Crystal record: W3MoS6O2 (Cm)

W3MoS6O2 was derived from W3MoS8 (Imm2; itself made from WS2 by substitution) by replacing 25% of the S by O in an ordered pattern.

How was it computed?
We optimised the atoms and lattice with plane-wave PBE+D3(BJ), keeping the symmetry. We then ran the hybrid HSE03 on the result.

Computing times, on virtual CPUs of a shared Intel Xeon (Granite Rapids) server
Method | k-points | One run
PBE+D3(BJ) | 7×7×7 | 3.8 min on 2 CPUs
r2SCAN | 7×7×7 | 4.3 min on 2 CPUs
HSE03 | 4×4×4 | 3.2 min on 6 CPUs
One run is the wall time to compute the 12-atom cell from scratch, at fixed geometry with those k-points, plus any analysis of its bands, orbitals and charges, which differs between methods.

The HSE03 k-mesh misses a band edge, which was reached by a step of 0.09 eV along the PBE+D3(BJ) bands. Spin-orbit coupling is left out of the properties listed below, though the crystal holds W. The formation energy's elemental references include the S8 molecule.

Where are the atoms?
Monoclinic, Cm (No. 8), with a = 24.620 Å, b = 3.069 Å, c = 5.289 Å, β = 101.4°
S 2a (0.1804, 0, 0.515), 2a (0.3124, 0, 0.639), 2a (0.5643, 0, 0.233), 2a (0.9295, 0, 0.606), 2a (0.8158, 0, 0.133), 2a (0.0612, 0, 0.726)
O 2a (0.4493, 0, 0.129), 2a (0.7001, 0, 0.032)
Mo 2a (0.4960, 0, 0.841)
W 2a (0.9964, 0, 0.329), 2a (0.7472, 0, 0.401), 2a (0.2475, 0, 0.917)

What is known of its stability?
At 0 K, the machine-learned potential PET-MAD-S 1.6+D3(BJ) finds no imaginary vibration in a supercell of 48 atoms. Its PBE+D3(BJ) energy of mixing from W3MoS8 and W3MoO8 in the Imm2 structure is +57 meV/atom.

What does the calculation predict?
Band gap (eV): PBE+D3(BJ) gives 0.80, HSE03 gives 1.24
Formation energy (eV/atom): PBE+D3(BJ) gives −1.150
Volume per atom (Å³): PBE+D3(BJ) gives 16.32

In PBE+D3(BJ) the gap is indirect; the conduction edge is mainly S p, Mo d and W d.